Relaxed structures: AlSb

Biaxial strain was applied to AlSb in the (111) plane. Positive strain is tensile. The atoms and the rest of the lattice relaxed, so that the only stress is the imposed one.

AlSb (F-43m), +1.5% biaxial strain in the (111) plane, relaxed in PBEsol (VASP):
{"group": "R3m", "cell": {"a": 4.427, "c": 10.595}, "sites": [["Al", "3a", 0, 0, 0.9988], ["Sb", "3a", 0, 0, 0.2512]]}

AlSb (F-43m), +4.5% biaxial strain in the (111) plane, relaxed in PBEsol (VASP):
{"group": "R3m", "cell": {"a": 4.558, "c": 10.432}, "sites": [["Al", "3a", 0, 0, 0.9967], ["Sb", "3a", 0, 0, 0.2533]]}

AlSb (F-43m), +4.5% biaxial strain in the (111) plane, other dimensions held, relaxed in PBEsol (VASP):
{"group": "R3m", "cell": {"a": 4.558, "c": 10.684}, "sites": [["Al", "3a", 0, 0, 0.9981], ["Sb", "3a", 0, 0, 0.2519]]}
